Crystal record: PdNi3 (Cmmm)

The starting structure is that of Ni (Fm-3m), with 1/4 of the Ni replaced by Pd in one ordered arrangement.

How was it computed?
VASP relaxed the cell in PBEsol, with PBE PAW potentials (Ni, Pd), a 450 eV cutoff, Gaussian smearing of 0.1 eV. That geometry also served for r2SCAN (our DFT code). A copy was also relaxed with the machine-learned potential MACE-MPA-0.

Computing times, on virtual CPUs of a shared Intel Xeon (Granite Rapids) server
Method | k-points | One run
PBEsol (VASP) | 9×9×14 | not given
r2SCAN (our DFT code) | 9×9×14 | 4.3 min on 2 CPUs
MACE-MPA-0 | n/a | under 1 s on 1 CPU
One run is the wall time to compute the 4-atom cell from scratch, at fixed geometry with those k-points, plus any analysis of its bands, orbitals and charges, which differs between methods.

Bulk PdNi3 was computed with parallel spins. At its relaxed geometry under PBEsol, the lower of two antiparallel starts ends about 50 meV per magnetic atom higher, and no other order was tried.

Where are the atoms?
data_PdNi3
_symmetry_space_group_name_H-M 'Cmmm'
_symmetry_Int_Tables_number 65
_cell_length_a 5.069
_cell_length_b 7.099
_cell_length_c 2.572
_cell_angle_alpha 90
_cell_angle_beta 90
_cell_angle_gamma 90
loop_
_atom_site_label
_atom_site_fract_x
_atom_site_fract_y
_atom_site_fract_z
Ni1 0.25 0.25 0
Ni2 0 0.5 0.5
Pd1 0 0 0.5

What is known of its stability?
At 0 K, MACE-MPA-0 finds no imaginary vibration in a supercell of 64 atoms. In PBEsol it is unstable against its elements.

What does the calculation predict?
Method | Formation energy (eV/atom) | Spin moment per atom (μB) | Volume per atom (Å³) | Bulk modulus (GPa)
PBEsol | 0.057 | 0.57 | 11.57 | n/a
MACE-MPA-0 | 0.058 | n/a | 12.18 | 197
r2SCAN | n/a | 0.65 | n/a | n/a

It has no band gap in PBEsol, and the states at the Fermi level are mainly Ni d.

What has been measured?
The measured saturation moment per atom is 0.59 μB (quoted by Singh, 2002; on samples of about this composition whose sites are disordered; it includes the orbital moment), while PBEsol gives 0.57 μB.